Relaxed structures: Sr2CaO3

In Sr2CaO3, every O atom was replaced by S, Se or Te. Each began in the structure of Sr2CaO3, and the atoms and the lattice relaxed within its symmetry.

Sr2CaO3 (P-3m1), relaxed in SOGGA (VASP):
{"group": "P-3m1", "cell": {"a": 3.54, "c": 8.69}, "sites": [["Ca", "1a", 0, 0, 0], ["O", "1b", 0, 0, 0.5], ["O", "2d", "1/3", "2/3", 0.8458], ["Sr", "2d", "1/3", "2/3", 0.327]]}

Sr2CaO3 (P-3m1), relaxed in LDA (GPAW):
{"group": "P-3m1", "cell": {"a": 3.504, "c": 8.605}, "sites": [["Ca", "1a", 0, 0, 0], ["O", "1b", 0, 0, 0.5], ["O", "2d", "1/3", "2/3", 0.8463], ["Sr", "2d", "1/3", "2/3", 0.3267]]}

Sr2CaS3 (P-3m1), relaxed in SOGGA (VASP):
{"group": "P-3m1", "cell": {"a": 4.136, "c": 10.136}, "sites": [["Ca", "1a", 0, 0, 0], ["S", "1b", 0, 0, 0.5], ["S", "2d", "1/3", "2/3", 0.845], ["Sr", "2d", "1/3", "2/3", 0.3276]]}

Sr2CaS3 (P-3m1), relaxed in LDA (GPAW):
{"group": "P-3m1", "cell": {"a": 4.103, "c": 10.058}, "sites": [["Ca", "1a", 0, 0, 0], ["S", "1b", 0, 0, 0.5], ["S", "2d", "1/3", "2/3", 0.8454], ["Sr", "2d", "1/3", "2/3", 0.3274]]}

Sr2CaSe3 (P-3m1), relaxed in SOGGA (VASP):
{"group": "P-3m1", "cell": {"a": 4.298, "c": 10.53}, "sites": [["Ca", "1a", 0, 0, 0], ["Se", "1b", 0, 0, 0.5], ["Se", "2d", "1/3", "2/3", 0.8448], ["Sr", "2d", "1/3", "2/3", 0.3279]]}

Sr2CaSe3 (P-3m1), relaxed in LDA (GPAW):
{"group": "P-3m1", "cell": {"a": 4.26, "c": 10.439}, "sites": [["Ca", "1a", 0, 0, 0], ["Se", "1b", 0, 0, 0.5], ["Se", "2d", "1/3", "2/3", 0.8452], ["Sr", "2d", "1/3", "2/3", 0.3277]]}

Sr2CaTe3 (P-3m1), relaxed in SOGGA (VASP):
{"group": "P-3m1", "cell": {"a": 4.587, "c": 11.237}, "sites": [["Ca", "1a", 0, 0, 0], ["Sr", "2d", "1/3", "2/3", 0.3281], ["Te", "1b", 0, 0, 0.5], ["Te", "2d", "1/3", "2/3", 0.8446]]}

Sr2CaTe3 (P-3m1), relaxed in LDA (GPAW):
{"group": "P-3m1", "cell": {"a": 4.546, "c": 11.139}, "sites": [["Ca", "1a", 0, 0, 0], ["Sr", "2d", "1/3", "2/3", 0.328], ["Te", "1b", 0, 0, 0.5], ["Te", "2d", "1/3", "2/3", 0.8449]]}
